Relaxed structures: InAlP2

In InAlP2 at 8 GPa, every P atom was replaced by N or Sb. Each began in the structure of InAlP2, and the atoms and the lattice relaxed at 8 GPa within its symmetry.

InAlP2 (R3m), at 8 GPa, relaxed in PBE (GPAW):
{"group": "R3m", "cell": {"a": 3.923, "c": 19.274}, "sites": [["Al", "3a", 0, 0, 0.3742], ["In", "3a", 0, 0, 0.8763], ["P", "3a", 0, 0, 0.0057], ["P", "3a", 0, 0, 0.4938]]}

InAlP2 (R3m), at 8 GPa, relaxed in SCAN (VASP):
{"group": "R3m", "cell": {"a": 3.898, "c": 19.154}, "sites": [["Al", "3a", 0, 0, 0.6257], ["In", "3a", 0, 0, 0.1237], ["P", "3a", 0, 0, 0.5062], ["P", "3a", 0, 0, 0.9943]]}

InAlN2 (R3m), at 8 GPa, relaxed in PBE (GPAW):
{"group": "R3m", "cell": {"a": 3.274, "c": 16.309}, "sites": [["Al", "3a", 0, 0, 0.6244], ["In", "3a", 0, 0, 0.1234], ["N", "3a", 0, 0, 0.511], ["N", "3a", 0, 0, 0.9912]]}

InAlN2 (R3m), at 8 GPa, relaxed in SCAN (VASP):
{"group": "R3m", "cell": {"a": 3.246, "c": 16.202}, "sites": [["Al", "3a", 0, 0, 0.3757], ["In", "3a", 0, 0, 0.8768], ["N", "3a", 0, 0, 0.009], ["N", "3a", 0, 0, 0.4886]]}

InAlSb2 (R3m), at 8 GPa, relaxed in PBE (GPAW):
{"group": "R3m", "cell": {"a": 4.333, "c": 21.26}, "sites": [["Al", "3a", 0, 0, 0.6262], ["In", "3a", 0, 0, 0.1236], ["Sb", "3a", 0, 0, 0.505], ["Sb", "3a", 0, 0, 0.9952]]}

InAlSb2 (R3m), at 8 GPa, relaxed in SCAN (VASP):
{"group": "R3m", "cell": {"a": 4.304, "c": 21.103}, "sites": [["Al", "3a", 0, 0, 0.3739], ["In", "3a", 0, 0, 0.8763], ["Sb", "3a", 0, 0, 0.0044], ["Sb", "3a", 0, 0, 0.4954]]}
